Hf3ZrIn2C2 (P-3m1)

This crystal was derived from Hf3ZrIn2C2 (P3m1) by rearranging the Zr and Hf atoms into a pattern of space group P-3m1.

Method
r2SCAN: meta-GGA DFT (VASP), gave the structure
PBEsol: plane-wave DFT (Quantum ESPRESSO), relaxed for itself
PET-OMat-S: machine-learned potential, relaxed for itself

Computing times, on virtual CPUs of a shared Intel Xeon server
Method | k-points | One run
r2SCAN (VASP) | 12×12×1 | not given
r2SCAN (GPAW) | 12×12×1 | 47 min on 8 CPUs
PBEsol (Quantum ESPRESSO) | 12×12×1 | not given
PET-OMat-S | n/a | under 1 s on 1 CPU
One run is the wall time to compute the 16-atom cell from scratch, at fixed geometry with those k-points, plus any analysis of its bands, orbitals and charges, which differs between methods.

The formation energy's elemental references include diamond-cubic C. The density of states is a broadened average over interpolated bands, and can be 20% or more from the value at the Fermi level itself. The k-mesh alone can make changes of about 3% in the density of states, so its trend here is hardly resolved.

Structure
The crystal is trigonal (P-3m1). Its primitive cell in extended XYZ format, in Å:
16
Lattice="3.3222 0 0 -1.6611 2.8771 0 0 0 29.7028" pbc="T T T"
C 1.661 0.959 6.188
C 1.661 0.959 21.04
C 1.661 0.959 13.682
C 1.661 0.959 28.397
Zr 0 1.918 12.407
Zr 0 0 29.672
Hf 0 1.918 27.212
Hf 0 0 14.867
Hf 0 0 4.977
Hf 0 0 19.828
Hf 0 1.918 7.399
Hf 0 1.918 22.251
In 0 0 9.885
In 0 0 24.727
In 0 1.918 2.491
In 0 1.918 17.352

Stability
At 0 K, PET-OMat-S finds no imaginary vibration in a supercell of 64 atoms.

Properties
Property | Method and value
Formation energy (eV/atom) | r2SCAN gives −0.867, PBEsol gives −0.785, PET-OMat-S gives −0.745
Volume per atom (Å³) | r2SCAN gives 17.74, PBEsol gives 17.40, PET-OMat-S gives 17.96
Bulk modulus (GPa) | PET-OMat-S gives 121
Density of states within 0.4 eV of E_F (states/eV per atom) | r2SCAN gives 0.27, PBEsol gives 0.30

It has no band gap in r2SCAN, and the states at the Fermi level are mainly Hf d and Zr d.